Monoclinic Mg4Te3S from first principles

Mg4Te3S was modelled from CdTe (P63mc) by replacing 25% of the Te by S in an ordered pattern, then replacing Cd by Mg.

Structure relaxed by r2SCAN in the program VASP. Relaxed separately: PBEsol (Quantum ESPRESSO) and the machine-learned potential PET-OMat-S+D3(BJ).

Computing times, on virtual CPUs of a shared server
Method | k-points | One run
r2SCAN (VASP) | 6×4×6 | not given
r2SCAN (GPAW) | 6×4×6 | 12 min on 8 CPUs
PBEsol (Quantum ESPRESSO) | 6×4×6 | not given
r2SCAN+rVV10 (VASP) | 6×4×6 | not given
HSE06@PBE (GPAW) | 4×2×4 | 7.9 min on 2 CPUs
PET-OMat-S+D3(BJ) | n/a | under 1 s on 1 CPU
One run is the wall time to compute the 8-atom cell from scratch, at fixed geometry with those k-points, plus any analysis of its bands, orbitals and charges, which differs between methods.

Spin-orbit coupling is left out of the properties listed below, though the crystal holds Te. The formation energy's elemental references include the S8 molecule.

data_Mg4Te3S
_symmetry_space_group_name_H-M 'Cm'
_symmetry_Int_Tables_number 8
_cell_length_a 16.302
_cell_length_b 4.438
_cell_length_c 7.658
_cell_angle_alpha 90
_cell_angle_beta 118.02
_cell_angle_gamma 90
loop_
_atom_site_label
_atom_site_fract_x
_atom_site_fract_y
_atom_site_fract_z
Mg1 0.5157 0 0.8571
Mg2 0.9994 0 0.33
Mg3 0.749 0 0.3884
Mg4 0.2341 0 0.9218
S1 0.6887 0 0.0223
Te1 0.1904 0 0.5179
Te2 0.944 0 0.617
Te3 0.4287 0 0.0954

At 0 K, PET-OMat-S+D3(BJ) finds no imaginary vibration in a supercell of 16 atoms.

Property | r2SCAN | PBEsol | PET-OMat-S+D3(BJ)
Band gap (eV) | 2.45 | 1.81 | n/a
Formation energy (eV/atom) | −1.167 | −0.939 | −0.950
Volume per atom (Å³) | 30.57 | 30.23 | 29.88
Bulk modulus (GPa) | n/a | n/a | 40
Harmonic-mean electron mass (m_e) | 0.286 | 0.236 | n/a
Harmonic-mean hole mass (m_e) | 0.56 | 0.49 | n/a

In r2SCAN the gap is direct; the valence edge is mainly Te p; the conduction edge is mainly Mg s, S s and Te s. Local-orbital LDA in the program CP2K has no result, as its relaxation didn't settle in 14 steps.